Computed properties of YAlN2 (C2)

YAlN2 was modelled from GaAlN2 (C2; itself made from AlN by substitution) by replacing Ga by Y.

Method
Structure relaxed by PBEsol in the program VASP. Also run on that structure: the hybrid HSE06@PBE (GPAW) and rSCAN (GPAW). Relaxed separately: the machine-learned potential PET-OMat-S.

Computing times, on virtual CPUs of a shared server
Method | k-points | One run
PBEsol (VASP) | 5×5×5 | not given
rSCAN (GPAW) | 5×5×5 | 11 min on 8 CPUs
HSE06@PBE (GPAW) | 3×3×3 | 4.1 min on 4 CPUs
PET-OMat-S | n/a | under 1 s on 1 CPU
One run is the wall time to compute the 12-atom cell from scratch, at fixed geometry with those k-points, plus any analysis of its bands, orbitals and charges, which differs between methods.

A machine-learned potential finds that this structure, once disturbed, distorts and gains at least 36 meV per atom. In PBEsol, the conduction edge lies off the points of symmetry and was only roughly located, which at times puts the electron mass 10% or more off.

Structure
Monoclinic, C2 (No. 5), with a = 10.647 Å, b = 6.170 Å, c = 6.046 Å, β = 124.3°
N 2a (0, 0.970, 0), 4c (0.3686, 0.063, 0.551), 4c (0.2017, 0.392, 0.022), 2b (0, 0.122, 1/2)
Al 4c (0.3473, 0.592, 0.047), 2b (0, 0.420, 1/2)
Y 4c (0.3344, 0.414, 0.508), 2a (0, 0.566, 0)

Y has 5 N at 2.18 to 2.49 Å.

Properties
Property | Method and value
Band gap (eV) | PBEsol gives 1.85, HSE06@PBE gives 3.13, rSCAN gives 2.35
Formation energy (eV/atom) | PBEsol gives −1.415, PET-OMat-S gives −1.355
Volume per atom (Å³) | PBEsol gives 13.67, PET-OMat-S gives 14.13
Harmonic-mean electron mass (m_e) | PBEsol gives 0.664, rSCAN gives 0.672
Harmonic-mean hole mass (m_e) | PBEsol gives 0.46, rSCAN gives 0.50

In PBEsol the gap is indirect; the valence edge is mainly N p; the conduction edge is mainly Y d.

Stability
At 0 K, PET-OMat-S finds it unstable, with imaginary vibration at the zone centre (down to 207i cm⁻¹).